Relaxed structures: LuGaO3

In LuGaO3, every Lu atom was replaced by Y, In or Bi. Each began in the structure of LuGaO3, and the atoms and the lattice relaxed within its symmetry.

YGaO3 (I4/mcm), unstable to distortion according to a learned potential, relaxed in PBE (VASP):
{"group": "I4/mcm", "cell": {"a": 5.419, "c": 7.682}, "sites": [["Ga", "4c", 0, 0, 0], ["O", "4a", 0, 0, 0.25], ["O", "8h", 0.176, 0.324, 0], ["Y", "4b", 0, 0.5, 0.25]]}

InGaO3 (I4/mcm), unstable to distortion according to a learned potential, relaxed in PBE (VASP):
{"group": "I4/mcm", "cell": {"a": 5.552, "c": 7.347}, "sites": [["Ga", "4c", 0, 0, 0], ["In", "4b", 0, 0.5, 0.25], ["O", "4a", 0, 0, 0.25], ["O", "8h", 0.1656, 0.3344, 0]]}

BiGaO3 (I4/mcm), held on the lattice of LuGaO3, relaxed in PBE (VASP):
{"group": "I4/mcm", "cell": {"a": 5.383, "c": 7.564}, "sites": [["Bi", "4b", 0, 0.5, 0.25], ["Ga", "4c", 0, 0, 0], ["O", "4a", 0, 0, 0.25], ["O", "8h", 0.1929, 0.3071, 0]]}
